Crystal record: TaSiC2 (P3m1)

This crystal was built from NbSiC2 (P3m1; itself made from SiC by substitution) by replacing Nb by Ta.

The geometry is from PBE (VASP, 520 eV cutoff) under symmetry constraints. Values from the machine-learned potential PET-MAD-S 1.6 follow a separate relaxation.

Computing times, on virtual CPUs of a shared server
Method | k-points | One run
PBE (VASP) | 13×13×7 | not given
r2SCAN (GPAW) | 13×13×7 | 3.1 min on 2 CPUs
PET-MAD-S 1.6 | n/a | under 1 s on 1 CPU
One run is the wall time to compute the 4-atom cell from scratch, at fixed geometry with those k-points, plus any analysis of its bands, orbitals and charges, which differs between methods.

The density of states is a broadened average over interpolated bands, and can be 20% or more from the value at the Fermi level itself. The formation energy's elemental references include diamond-cubic C. The Fermi velocity is from interpolated bands, which at times puts it 10 to 20% too low.

Formation energy (eV/atom): PBE gives 0.074, PET-MAD-S 1.6 gives −0.038
Volume per atom (Å³): PBE gives 12.46, PET-MAD-S 1.6 gives 12.30
Bulk modulus (GPa): PET-MAD-S 1.6 gives 210
Density of states at E_F (states/eV per atom): PBE gives 0.49
Highest phonon at Γ (cm⁻¹): PBE gives 713, PET-MAD-S 1.6 gives 773
Mean Fermi velocity (10⁵ m/s): PBE gives 3.3

It has no band gap in PBE, and the states at the Fermi level are mainly Ta d.

At 0 K, PBE finds no imaginary vibration at the zone centre. In PBE it is unstable against its elements.

Trigonal, P3m1 (No. 156), with a = 3.217 Å, c = 5.557 Å
C 1b (1/3, 2/3, 0.847), 1c (2/3, 1/3, 0.399)
Si 1b (1/3, 2/3, 0.497)
Ta 1c (2/3, 1/3, 0.007)